Relaxed structures: Hg2As3I

In Hg2As3I, every Hg atom was replaced by Zn or Cd. Each began in the structure of Hg2As3I, and the atoms and the lattice relaxed within its symmetry.

Cd2As3I (C2/c), relaxed in PBE (VASP):
{"group": "C2/c", "cell": {"a": 8.602, "b": 9.776, "c": 8.155, "beta": 100.48}, "sites": [["As", "4e", 0, 0.2905, 0.75], ["As", "8f", 0.1238, 0.4529, 0.969], ["Cd", "8f", 0.2424, 0.3548, 0.2878], ["I", "4e", 0, 0.1265, 0.25]]}

Zn2As3I (C2/c), held on the lattice of Hg2As3I, relaxed in PBE (VASP):
{"group": "C2/c", "cell": {"a": 8.518, "b": 9.662, "c": 8.382, "beta": 97.24}, "sites": [["As", "4e", 0, 0.2734, 0.75], ["As", "8f", 0.1226, 0.4521, 0.9541], ["I", "4e", 0, 0.1513, 0.25], ["Zn", "8f", 0.2256, 0.3621, 0.2512]]}
